Relaxed structures: TaMoSn2S8

In TaMoSn2S8, every Mo atom was replaced by W or Re. Each began in the structure of TaMoSn2S8, and the atoms and the lattice relaxed within its symmetry.

TaMoSn2S8 (Pmm2), relaxed in r2SCAN+rVV10 (VASP):
{"group": "Pmm2", "cell": {"a": 3.424, "b": 12.076, "c": 6.165}, "sites": [["Mo", "1b", 0, 0.5, 0.6641], ["S", "2g", 0, 0.1283, 0.69], ["S", "2g", 0, 0.3716, 0.3645], ["S", "2h", 0.5, 0.131, 0.1423], ["S", "2h", 0.5, 0.3749, 0.8043], ["Sn", "1a", 0, 0, 0.3325], ["Sn", "1d", 0.5, 0.5, 0.1661], ["Ta", "1c", 0.5, 0, 0.8351]]}

TaMoSn2S8 (Pmm2), relaxed in LDA (SIESTA):
{"group": "Pmm2", "cell": {"a": 3.374, "b": 11.34, "c": 6.241}, "sites": [["Mo", "1b", 0, 0.5, 0.6539], ["S", "2g", 0, 0.1361, 0.7033], ["S", "2g", 0, 0.362, 0.3683], ["S", "2h", 0.5, 0.1404, 0.1371], ["S", "2h", 0.5, 0.3675, 0.7928], ["Sn", "1a", 0, 0, 0.3439], ["Sn", "1d", 0.5, 0.5, 0.1551], ["Ta", "1c", 0.5, 0, 0.8442]]}

TaWSn2S8 (Pmm2), relaxed in PBE+D3(BJ) (VASP):
{"group": "Pmm2", "cell": {"a": 3.408, "b": 11.771, "c": 6.217}, "sites": [["S", "2g", 0, 0.1321, 0.6923], ["S", "2g", 0, 0.3671, 0.3713], ["S", "2h", 0.5, 0.1352, 0.1385], ["S", "2h", 0.5, 0.3712, 0.7997], ["Sn", "1a", 0, 0, 0.3334], ["Sn", "1d", 0.5, 0.5, 0.1654], ["Ta", "1c", 0.5, 0, 0.836], ["W", "1b", 0, 0.5, 0.6614]]}

TaWSn2S8 (Pmm2), relaxed in r2SCAN+rVV10 (VASP):
{"group": "Pmm2", "cell": {"a": 3.417, "b": 12.092, "c": 6.207}, "sites": [["S", "2g", 0, 0.128, 0.6907], ["S", "2g", 0, 0.3718, 0.3685], ["S", "2h", 0.5, 0.1307, 0.1417], ["S", "2h", 0.5, 0.3753, 0.801], ["Sn", "1a", 0, 0, 0.3323], ["Sn", "1d", 0.5, 0.5, 0.1663], ["Ta", "1c", 0.5, 0, 0.8357], ["W", "1b", 0, 0.5, 0.6619]]}

TaWSn2S8 (Pmm2), relaxed in LDA (SIESTA):
{"group": "Pmm2", "cell": {"a": 3.367, "b": 11.36, "c": 6.295}, "sites": [["S", "2g", 0, 0.1357, 0.705], ["S", "2g", 0, 0.3621, 0.3706], ["S", "2h", 0.5, 0.1401, 0.1358], ["S", "2h", 0.5, 0.3678, 0.7896], ["Sn", "1a", 0, 0, 0.3453], ["Sn", "1d", 0.5, 0.5, 0.1555], ["Ta", "1c", 0.5, 0, 0.846], ["W", "1b", 0, 0.5, 0.6511]]}

TaReSn2S8 (Pmm2), relaxed in PBE+D3(BJ) (VASP):
{"group": "Pmm2", "cell": {"a": 3.379, "b": 11.68, "c": 6.203}, "sites": [["Re", "1b", 0, 0.5, 0.6612], ["S", "2g", 0, 0.1336, 0.6901], ["S", "2g", 0, 0.3661, 0.3725], ["S", "2h", 0.5, 0.1363, 0.1364], ["S", "2h", 0.5, 0.3737, 0.8027], ["Sn", "1a", 0, 0, 0.3335], ["Sn", "1d", 0.5, 0.5, 0.1676], ["Ta", "1c", 0.5, 0, 0.8342]]}

TaReSn2S8 (Pmm2), relaxed in r2SCAN+rVV10 (VASP):
{"group": "Pmm2", "cell": {"a": 3.389, "b": 12.016, "c": 6.188}, "sites": [["Re", "1b", 0, 0.5, 0.6616], ["S", "2g", 0, 0.1292, 0.6885], ["S", "2g", 0, 0.3707, 0.3684], ["S", "2h", 0.5, 0.1315, 0.1399], ["S", "2h", 0.5, 0.3776, 0.8049], ["Sn", "1a", 0, 0, 0.3324], ["Sn", "1d", 0.5, 0.5, 0.1685], ["Ta", "1c", 0.5, 0, 0.8341]]}

TaReSn2S8 (Pmm2), relaxed in LDA (SIESTA) (doubtful: it relaxed to a cell whose proportions differ from the given one's by over 8%):
{"group": "Pmm2", "cell": {"a": 3.34, "b": 11.256, "c": 6.277}, "sites": [["Re", "1b", 0, 0.5, 0.6525], ["S", "2g", 0, 0.1376, 0.7013], ["S", "2g", 0, 0.361, 0.3732], ["S", "2h", 0.5, 0.1413, 0.1323], ["S", "2h", 0.5, 0.3698, 0.7936], ["Sn", "1a", 0, 0, 0.345], ["Sn", "1d", 0.5, 0.5, 0.159], ["Ta", "1c", 0.5, 0, 0.8426]]}
